Relaxed structures: PtCuAl3

In PtCuAl3, one Al atom in 18 (next to 6 Al, 1 Cu and 4 Pt) was replaced by Co, Zn or Pb. All runs used one cell of 30 atoms, in which the atoms and the lattice relaxed.

PtCuAl3 (P-3m1), relaxed in rSCAN (VASP):
{"group": "P-3m1", "cell": {"a": 4.207, "c": 10.049}, "sites": [["Al", "2c", 0, 0, 0.2374], ["Al", "2d", "1/3", "2/3", 0.0732], ["Al", "2d", "1/3", "2/3", 0.5697], ["Cu", "2d", "1/3", "2/3", 0.3296], ["Pt", "2d", "1/3", "2/3", 0.8228]]}

Co substituting for Al (next to 6 Al, 1 Cu and 4 Pt) in PtCuAl3 (P-3m1), 1 in 18, spin-polarized, relaxed in PBE (Quantum ESPRESSO):
{"group": "P31m", "cell": {"a": 7.311, "c": 10.19}, "sites": [["Al", "1a", 0, 0, 0.5669], ["Al", "2b", "1/3", "2/3", 0.0722], ["Al", "2b", "1/3", "2/3", 0.5714], ["Al", "3c", 0, 0.3186, 0.2236], ["Al", "3c", 0, 0.3368, 0.7636], ["Al", "3c", 0, 0.6653, 0.4311], ["Al", "3c", 0, 0.6855, 0.934], ["Co", "1a", 0, 0, 0.0741], ["Cu", "1a", 0, 0, 0.3298], ["Cu", "2b", "1/3", "2/3", 0.3313], ["Cu", "3c", 0, 0.6649, 0.6712], ["Pt", "1a", 0, 0, 0.813], ["Pt", "2b", "1/3", "2/3", 0.8257], ["Pt", "3c", 0, 0.6519, 0.1815]]}

Zn substituting for Al (next to 6 Al, 1 Cu and 4 Pt) in PtCuAl3 (P-3m1), 1 in 18, relaxed in PBE (Quantum ESPRESSO):
{"group": "P31m", "cell": {"a": 7.333, "c": 10.168}, "sites": [["Al", "1a", 0, 0, 0.4326], ["Al", "2b", "1/3", "2/3", 0.4295], ["Al", "2b", "1/3", "2/3", 0.9272], ["Al", "3c", 0, 0.3274, 0.0709], ["Al", "3c", 0, 0.3337, 0.5696], ["Al", "3c", 0, 0.6653, 0.238], ["Al", "3c", 0, 0.6733, 0.7641], ["Cu", "1a", 0, 0, 0.6716], ["Cu", "2b", "1/3", "2/3", 0.6689], ["Cu", "3c", 0, 0.3344, 0.3299], ["Pt", "1a", 0, 0, 0.1844], ["Pt", "2b", "1/3", "2/3", 0.176], ["Pt", "3c", 0, 0.3435, 0.8208], ["Zn", "1a", 0, 0, 0.9284]]}

Pb substituting for Al (next to 6 Al, 1 Cu and 4 Pt) in PtCuAl3 (P-3m1), 1 in 18, relaxed in PBE (Quantum ESPRESSO):
{"group": "P31m", "cell": {"a": 7.401, "c": 10.255}, "sites": [["Al", "1a", 0, 0, 0.5639], ["Al", "2b", "1/3", "2/3", 0.0754], ["Al", "2b", "1/3", "2/3", 0.5705], ["Al", "3c", 0, 0.3285, 0.2514], ["Al", "3c", 0, 0.3331, 0.7571], ["Al", "3c", 0, 0.6478, 0.9239], ["Al", "3c", 0, 0.6658, 0.4305], ["Cu", "1a", 0, 0, 0.3351], ["Cu", "2b", "1/3", "2/3", 0.3334], ["Cu", "3c", 0, 0.6642, 0.6685], ["Pb", "1a", 0, 0, 0.0647], ["Pt", "1a", 0, 0, 0.8009], ["Pt", "2b", "1/3", "2/3", 0.8234], ["Pt", "3c", 0, 0.6473, 0.1787]]}

Pb substituting for Al (next to 6 Al, 1 Cu and 4 Pt) in PtCuAl3 (P-3m1), 1 in 18, relaxed in rSCAN (VASP):
{"group": "P31m", "cell": {"a": 7.341, "c": 10.158}, "sites": [["Al", "1a", 0, 0, 0.4357], ["Al", "2b", "1/3", "2/3", 0.4297], ["Al", "2b", "1/3", "2/3", 0.9243], ["Al", "3c", 0, 0.3339, 0.5694], ["Al", "3c", 0, 0.3521, 0.0767], ["Al", "3c", 0, 0.667, 0.2424], ["Al", "3c", 0, 0.6693, 0.7494], ["Cu", "1a", 0, 0, 0.6656], ["Cu", "2b", "1/3", "2/3", 0.6667], ["Cu", "3c", 0, 0.3352, 0.3311], ["Pb", "1a", 0, 0, 0.9346], ["Pt", "1a", 0, 0, 0.1973], ["Pt", "2b", "1/3", "2/3", 0.1769], ["Pt", "3c", 0, 0.3498, 0.8214]]}
